Relaxed structures: PtAu2

In PtAu2, every Au atom was replaced by Zn, Rh or Ag. Each began in the structure of PtAu2, and the atoms and the lattice relaxed within its symmetry.

PtAu2 (I4/mmm), relaxed in SCAN (VASP):
{"group": "I4/mmm", "cell": {"a": 2.821, "c": 12.26}, "sites": [["Au", "4e", 0, 0, 0.3361], ["Pt", "2a", 0, 0, 0]]}

PtZn2 (I4/mmm), relaxed in r2SCAN (our DFT code):
{"group": "I4/mmm", "cell": {"a": 2.828, "c": 10.809}, "sites": [["Pt", "2a", 0, 0, 0], ["Zn", "4e", 0, 0, 0.3382]]}

PtZn2 (I4/mmm), relaxed in PBEsol (our DFT code):
{"group": "I4/mmm", "cell": {"a": 2.809, "c": 10.796}, "sites": [["Pt", "2a", 0, 0, 0], ["Zn", "4e", 0, 0, 0.3376]]}

PtZn2 (I4/mmm), relaxed in SCAN (VASP):
{"group": "I4/mmm", "cell": {"a": 2.772, "c": 10.928}, "sites": [["Pt", "2a", 0, 0, 0], ["Zn", "4e", 0, 0, 0.3381]]}

PtRh2 (I4/mmm), relaxed in SCAN (VASP):
{"group": "I4/mmm", "cell": {"a": 2.694, "c": 11.527}, "sites": [["Pt", "2a", 0, 0, 0], ["Rh", "4e", 0, 0, 0.3294]]}

PtAg2 (I4/mmm), relaxed in r2SCAN (our DFT code):
{"group": "I4/mmm", "cell": {"a": 2.814, "c": 12.446}, "sites": [["Ag", "4e", 0, 0, 0.3355], ["Pt", "2a", 0, 0, 0]]}

PtAg2 (I4/mmm), relaxed in PBEsol (our DFT code):
{"group": "I4/mmm", "cell": {"a": 2.791, "c": 12.279}, "sites": [["Ag", "4e", 0, 0, 0.3352], ["Pt", "2a", 0, 0, 0]]}

PtAg2 (I4/mmm), relaxed in SCAN (VASP):
{"group": "I4/mmm", "cell": {"a": 2.784, "c": 12.463}, "sites": [["Ag", "4e", 0, 0, 0.3357], ["Pt", "2a", 0, 0, 0]]}

PtZn2 (I4/mmm), held on the lattice of PtAu2, relaxed in r2SCAN (our DFT code):
{"group": "I4/mmm", "cell": {"a": 2.86, "c": 12.251}, "sites": [["Pt", "2a", 0, 0, 0], ["Zn", "4e", 0, 0, 0.3535]]}

PtZn2 (I4/mmm), held on the lattice of PtAu2, relaxed in PBEsol (our DFT code):
{"group": "I4/mmm", "cell": {"a": 2.846, "c": 12.063}, "sites": [["Pt", "2a", 0, 0, 0], ["Zn", "4e", 0, 0, 0.3506]]}

PtZn2 (I4/mmm), held on the lattice of PtAu2, relaxed in SCAN (VASP):
{"group": "I4/mmm", "cell": {"a": 2.821, "c": 12.259}, "sites": [["Pt", "2a", 0, 0, 0], ["Zn", "4e", 0, 0, 0.3535]]}
